Crystal record: InGa3B2As6 (P3m1)

InGa3B2As6 was modelled from InGa3B2N6 (P3m1; itself made from GaN by substitution) by replacing N by As.

How was it computed?
We optimised the atoms and lattice with plane-wave PBEsol in VASP, keeping the symmetry. For comparison we relaxed it with the machine-learned potential PET-OMAD-S.

Computing times, on virtual CPUs of a shared server
Method | k-points | One run
PBEsol (VASP) | 9×9×2 | 2.5 min on 2 CPUs
PET-OMAD-S | n/a | under 1 s on 1 CPU
One run is the wall time to compute the 12-atom cell from scratch, at fixed geometry with those k-points, plus any analysis of its bands, orbitals and charges, which differs between methods.

What does the calculation predict?
Property | Method and value
Formation energy (eV/atom) | PBEsol gives 0.042, PET-OMAD-S gives 0.032
Volume per atom (Å³) | PBEsol gives 20.38, PET-OMAD-S gives 20.35
Bulk modulus (GPa) | PET-OMAD-S gives 74

It has no band gap in PBEsol.

What is known of its stability?
At 0 K, PET-OMAD-S finds a vibration that is very soft or unstable. In PBEsol it is unstable against its elements.

Where are the atoms?
The crystal is trigonal (P3m1). Its primitive cell in extended XYZ format, in Å:
12
Lattice="3.8225 0 0 -1.9112 3.3104 0 0 0 19.3242" pbc="T T T"
B 1.911 1.103 6.239
B 1.911 1.103 0.145
As 0 0 5.615
As 1.911 1.103 2.237
As 0 0 12.123
As 1.911 1.103 8.313
As 0 0 18.84
As 1.911 1.103 15.472
Ga 0 0 3.165
Ga 1.911 1.103 13.041
Ga 0 0 16.39
In 0 0 9.533

In has 4 As at 2.52 to 2.59 Å; Ga has 4 As at 2.39 to 2.45 Å; B has 4 As at 2.07 to 2.29 Å.